Relaxed structures: TiTaGe2

In TiTaGe2, every Ti atom was replaced by V, Zr or Nb. Each began in the structure of TiTaGe2, and the atoms and the lattice relaxed within its symmetry.

ZrTaGe2 (Pmm2), held on the lattice of TiTaGe2, relaxed in PBEsol (VASP):
{"group": "Pmm2", "cell": {"a": 2.957, "b": 4.211, "c": 5.159}, "sites": [["Ge", "1b", 0, 0.5, 0.6264], ["Ge", "1d", 0.5, 0.5, 0.1457], ["Ta", "1c", 0.5, 0, 0.4663], ["Zr", "1a", 0, 0, 0.9646]]}
